Relaxed structures: InSbSeTe2

Sheets with different numbers of (0001) layers were taken from layered InSbSeTe2, stacked as in the bulk. Each sheet stands free in vacuum, and its atoms and in-plane lattice relaxed.

InSbSeTe2 (R3m), relaxed in PBE+D3(BJ) (VASP):
{"group": "R3m", "cell": {"a": 4.222, "c": 28.387}, "sites": [["In", "3a", 0, 0, 0.5983], ["Sb", "3a", 0, 0, 0.4031], ["Se", "3a", 0, 0, 0.7871], ["Te", "3a", 0, 0, 0.0001], ["Te", "3a", 0, 0, 0.2114]]}

A sheet of InSbSeTe2 (R3m), 1 layer, relaxed in PBE+D3(BJ) (VASP):
5
Lattice="4.188 0 0 -2.094 3.627 0 0 0 19.9023" pbc="T T F"
Te 0 2.418 6.472
In 2.094 1.209 8.003
Te 0 0 9.976
Sb 0 2.418 11.979
Se 2.094 1.209 13.431

A sheet of InSbSeTe2 (R3m), 2 layers, relaxed in PBE+D3(BJ) (VASP):
10
Lattice="4.2044 0 0 -2.1022 3.6412 0 0 0 29.3726" pbc="T T F"
Te 0 2.427 6.464
In 2.102 1.214 7.986
Te 0 0 9.955
Sb 0 2.427 11.932
Se 2.102 1.214 13.391
Te 0 0 15.986
In 0 2.427 17.513
Te 2.102 1.214 19.471
Sb 0 0 21.469
Se 0 2.427 22.907

A sheet of InSbSeTe2 (R3m), 3 layers, relaxed in PBE+D3(BJ) (VASP):
15
Lattice="4.2106 0 0 -2.1053 3.6465 0 0 0 38.8429" pbc="T T F"
Te 0 2.431 6.472
In 2.105 1.215 7.991
Te 0 0 9.957
Sb 0 2.431 11.932
Se 2.105 1.215 13.387
Te 0 0 15.971
In 0 2.431 17.494
Te 2.105 1.215 19.447
Sb 0 0 21.425
Se 0 2.431 22.875
Te 2.105 1.215 25.46
In 0 0 26.985
Te 0 2.431 28.939
Sb 2.105 1.215 30.934
Se 0 0 32.368
